Relaxed structures: KLiTaNbO6

In KLiTaNbO6, every O atom was replaced by S or Se. Each began in the structure of KLiTaNbO6, and the atoms and the lattice relaxed within its symmetry.

KLiTaNbO6 (R3), relaxed in PBEsol (VASP):
{"group": "R3", "cell": {"a": 5.559, "c": 13.936}, "sites": [["K", "3a", 0, 0, 0.2483], ["Li", "3a", 0, 0, 0.8039], ["Nb", "3a", 0, 0, 0.0037], ["O", "9b", 0.1271, 0.3347, 0.0725], ["O", "9b", 0.1536, 0.8093, 0.5679], ["Ta", "3a", 0, 0, 0.4992]]}
